Magnetic moments of LuFe5Al7 (Imm2)

The starting structure is Materials Project mp-1222470.

Method
VASP relaxed the atoms and the lattice in PBE, with PBE PAW potentials (Al, Fe_pv, Lu_3), a 520 eV cutoff, Gaussian smearing of 0.1 eV and 6×6×6 k-points along the computed cell's own vectors. The spins are collinear and spin–orbit coupling is left out, so no moment has an orbital part. An atom's moment is the part within a sphere round it, so the atoms' moments needn't add up to the cell's. In a test, such moments on V to Ni lay typically 0.2 to 0.4 μB from measured ordered moments. In a test, a search of spin orders like the one below ended with antiparallel spins for three in four known antiferromagnets, and with parallel ones for seven in eight ferromagnets.

Computing times, on virtual CPUs of a shared Intel Xeon server
Method | k-points | Work | Runs | Total CPU time
PBE (VASP) | 6×6×6 | 1 cell of 13 atoms, relaxed | 6 | 6.7 h
A total includes any relaxation, mostly from another method's geometry, and further runs for band edges, spin states, other properties or references, whose cells and meshes can differ.

The PBE formation energy is against the pure elements, each relaxed by the same method, and has no fitted corrections. In a test on known compounds, such values lay typically 0.05 eV per atom from measured enthalpies, and over 0.18 in one case of ten. It doesn't show whether the crystal is stable against other compounds.

Structure
The crystal is orthorhombic (Imm2). Its 13-atom cell in JSON:
{"lattice_angstrom": [[-2.501, 4.307, 4.3003], [2.501, -4.307, 4.3003], [2.501, 4.307, -4.3003]], "species": ["Al", "Al", "Al", "Al", "Al", "Al", "Al", "Fe", "Fe", "Fe", "Fe", "Fe", "Lu"], "fractional": [[0.1608, 0.6608, 0.5], [0.8391, 0.3391, 0.5], [0.8329, 0.9916, 0.8413], [0.1503, 0.9916, 0.1587], [0.2738, 0.2738, 0.0], [0.296, 0.5043, 0.7917], [0.7126, 0.5043, 0.2083], [0.9985, 0.0005, 0.5023], [0.9985, 0.4962, 0.998], [0.4982, 0.0005, 0.002], [0.4982, 0.4962, 0.4977], [0.7338, 0.7338, 0.0], [0.5058, 0.0058, 0.5]]}

Spin moments in μB, in the same order of atoms:
PBE: −0.02 −0.02 −0.02 −0.02 −0.02 −0.03 −0.03 1.67 1.67 1.67 1.67 2.20 −0.16

Results
Net spin moment of the 13-atom cell: PBE gives 8.28 μB
Formation energy: PBE gives −0.397 eV/atom
Volume: PBE gives 14.25 Å³ per atom

In PBE the state given has parallel spins, and no gap or one of under 0.1 eV. Its spins started with sizes of 3 μB on Fe. The crystal was first relaxed from a start with parallel spins, and two other patterns of signs were then tried at that geometry. The first state is the one given. The nearest other had antiparallel spins that cancel, and lay 4 meV per atom of Fe above it. So small a difference leaves the true order open. The relaxation kept the symmetry of the atoms and their starting spins. Any distortions of under 0.02 Å were then averaged out.